Relaxed structures: AgAl5

In AgAl5, every Ag atom was replaced by Co, Ru, Rh or Ir. Each began in the structure of AgAl5, and the atoms and the lattice relaxed within its symmetry.

AgAl5 (P4/mmm), relaxed in r2SCAN (VASP):
{"group": "P4/mmm", "cell": {"a": 2.85, "c": 11.907}, "sites": [["Ag", "1a", 0, 0, 0], ["Al", "1d", 0.5, 0.5, 0.5], ["Al", "2g", 0, 0, 0.3359], ["Al", "2h", 0.5, 0.5, 0.1681]]}

AgAl5 (P4/mmm), relaxed in PBEsol (VASP):
{"group": "P4/mmm", "cell": {"a": 2.873, "c": 11.815}, "sites": [["Ag", "1a", 0, 0, 0], ["Al", "1d", 0.5, 0.5, 0.5], ["Al", "2g", 0, 0, 0.3342], ["Al", "2h", 0.5, 0.5, 0.1644]]}

AgAl5 (P4/mmm), relaxed in LDA (GPAW):
{"group": "P4/mmm", "cell": {"a": 2.85, "c": 11.713}, "sites": [["Ag", "1a", 0, 0, 0], ["Al", "1d", 0.5, 0.5, 0.5], ["Al", "2g", 0, 0, 0.3338], ["Al", "2h", 0.5, 0.5, 0.1636]]}

AgAl5 (P4/mmm), relaxed in OFR2 (VASP):
{"group": "P4/mmm", "cell": {"a": 2.85, "c": 11.842}, "sites": [["Ag", "1a", 0, 0, 0], ["Al", "1d", 0.5, 0.5, 0.5], ["Al", "2g", 0, 0, 0.3351], ["Al", "2h", 0.5, 0.5, 0.1665]]}

CoAl5 (P4/mmm), relaxed in r2SCAN (VASP):
{"group": "P4/mmm", "cell": {"a": 2.758, "c": 11.352}, "sites": [["Al", "1d", 0.5, 0.5, 0.5], ["Al", "2g", 0, 0, 0.3141], ["Al", "2h", 0.5, 0.5, 0.1301], ["Co", "1a", 0, 0, 0]]}

CoAl5 (P4/mmm), relaxed in PBEsol (VASP):
{"group": "P4/mmm", "cell": {"a": 2.766, "c": 11.438}, "sites": [["Al", "1d", 0.5, 0.5, 0.5], ["Al", "2g", 0, 0, 0.3133], ["Al", "2h", 0.5, 0.5, 0.1286], ["Co", "1a", 0, 0, 0]]}

CoAl5 (P4/mmm), relaxed in LDA (GPAW):
{"group": "P4/mmm", "cell": {"a": 2.748, "c": 11.321}, "sites": [["Al", "1d", 0.5, 0.5, 0.5], ["Al", "2g", 0, 0, 0.3138], ["Al", "2h", 0.5, 0.5, 0.1285], ["Co", "1a", 0, 0, 0]]}

CoAl5 (P4/mmm), relaxed in OFR2 (VASP):
{"group": "P4/mmm", "cell": {"a": 2.753, "c": 11.36}, "sites": [["Al", "1d", 0.5, 0.5, 0.5], ["Al", "2g", 0, 0, 0.3143], ["Al", "2h", 0.5, 0.5, 0.1302], ["Co", "1a", 0, 0, 0]]}

RuAl5 (P4/mmm), unstable to distortion according to a learned potential, relaxed in PBEsol (VASP):
{"group": "P4/mmm", "cell": {"a": 2.997, "c": 10.276}, "sites": [["Al", "1d", 0.5, 0.5, 0.5], ["Al", "2g", 0, 0, 0.3155], ["Al", "2h", 0.5, 0.5, 0.1353], ["Ru", "1a", 0, 0, 0]]}

RuAl5 (P4/mmm), unstable to distortion according to a learned potential, relaxed in LDA (GPAW):
{"group": "P4/mmm", "cell": {"a": 2.98, "c": 10.184}, "sites": [["Al", "1d", 0.5, 0.5, 0.5], ["Al", "2g", 0, 0, 0.3158], ["Al", "2h", 0.5, 0.5, 0.1357], ["Ru", "1a", 0, 0, 0]]}

RuAl5 (P4/mmm), unstable to distortion according to a learned potential, relaxed in OFR2 (VASP):
{"group": "P4/mmm", "cell": {"a": 2.988, "c": 10.194}, "sites": [["Al", "1d", 0.5, 0.5, 0.5], ["Al", "2g", 0, 0, 0.316], ["Al", "2h", 0.5, 0.5, 0.1366], ["Ru", "1a", 0, 0, 0]]}

RhAl5 (P4/mmm), relaxed in r2SCAN (VASP):
{"group": "P4/mmm", "cell": {"a": 2.847, "c": 11.235}, "sites": [["Al", "1d", 0.5, 0.5, 0.5], ["Al", "2g", 0, 0, 0.3226], ["Al", "2h", 0.5, 0.5, 0.1424], ["Rh", "1a", 0, 0, 0]]}

RhAl5 (P4/mmm), relaxed in PBEsol (VASP):
{"group": "P4/mmm", "cell": {"a": 2.849, "c": 11.335}, "sites": [["Al", "1d", 0.5, 0.5, 0.5], ["Al", "2g", 0, 0, 0.3214], ["Al", "2h", 0.5, 0.5, 0.1407], ["Rh", "1a", 0, 0, 0]]}

RhAl5 (P4/mmm), relaxed in LDA (GPAW):
{"group": "P4/mmm", "cell": {"a": 2.828, "c": 11.295}, "sites": [["Al", "1d", 0.5, 0.5, 0.5], ["Al", "2g", 0, 0, 0.3211], ["Al", "2h", 0.5, 0.5, 0.1406], ["Rh", "1a", 0, 0, 0]]}

RhAl5 (P4/mmm), relaxed in OFR2 (VASP):
{"group": "P4/mmm", "cell": {"a": 2.838, "c": 11.267}, "sites": [["Al", "1d", 0.5, 0.5, 0.5], ["Al", "2g", 0, 0, 0.3226], ["Al", "2h", 0.5, 0.5, 0.1424], ["Rh", "1a", 0, 0, 0]]}

IrAl5 (P4/mmm), relaxed in r2SCAN (VASP):
{"group": "P4/mmm", "cell": {"a": 2.857, "c": 11.254}, "sites": [["Al", "1d", 0.5, 0.5, 0.5], ["Al", "2g", 0, 0, 0.3239], ["Al", "2h", 0.5, 0.5, 0.1436], ["Ir", "1a", 0, 0, 0]]}

IrAl5 (P4/mmm), relaxed in PBEsol (VASP):
{"group": "P4/mmm", "cell": {"a": 2.86, "c": 11.328}, "sites": [["Al", "1d", 0.5, 0.5, 0.5], ["Al", "2g", 0, 0, 0.3229], ["Al", "2h", 0.5, 0.5, 0.1424], ["Ir", "1a", 0, 0, 0]]}

IrAl5 (P4/mmm), relaxed in LDA (GPAW):
{"group": "P4/mmm", "cell": {"a": 2.835, "c": 11.297}, "sites": [["Al", "1d", 0.5, 0.5, 0.5], ["Al", "2g", 0, 0, 0.3226], ["Al", "2h", 0.5, 0.5, 0.1423], ["Ir", "1a", 0, 0, 0]]}

IrAl5 (P4/mmm), relaxed in OFR2 (VASP):
{"group": "P4/mmm", "cell": {"a": 2.85, "c": 11.272}, "sites": [["Al", "1d", 0.5, 0.5, 0.5], ["Al", "2g", 0, 0, 0.3239], ["Al", "2h", 0.5, 0.5, 0.1437], ["Ir", "1a", 0, 0, 0]]}

CoAl5 (P4/mmm), held on the lattice of AgAl5, relaxed in r2SCAN (VASP):
{"group": "P4/mmm", "cell": {"a": 2.85, "c": 11.908}, "sites": [["Al", "1d", 0.5, 0.5, 0.5], ["Al", "2g", 0, 0, 0.3119], ["Al", "2h", 0.5, 0.5, 0.1244], ["Co", "1a", 0, 0, 0]]}

CoAl5 (P4/mmm), held on the lattice of AgAl5, relaxed in PBEsol (VASP):
{"group": "P4/mmm", "cell": {"a": 2.873, "c": 11.815}, "sites": [["Al", "1d", 0.5, 0.5, 0.5], ["Al", "2g", 0, 0, 0.3101], ["Al", "2h", 0.5, 0.5, 0.1232], ["Co", "1a", 0, 0, 0]]}

CoAl5 (P4/mmm), held on the lattice of AgAl5, relaxed in LDA (GPAW):
{"group": "P4/mmm", "cell": {"a": 2.85, "c": 11.713}, "sites": [["Al", "1d", 0.5, 0.5, 0.5], ["Al", "2g", 0, 0, 0.3105], ["Al", "2h", 0.5, 0.5, 0.1227], ["Co", "1a", 0, 0, 0]]}

CoAl5 (P4/mmm), held on the lattice of AgAl5, relaxed in OFR2 (VASP):
{"group": "P4/mmm", "cell": {"a": 2.85, "c": 11.842}, "sites": [["Al", "1d", 0.5, 0.5, 0.5], ["Al", "2g", 0, 0, 0.3114], ["Al", "2h", 0.5, 0.5, 0.1244], ["Co", "1a", 0, 0, 0]]}
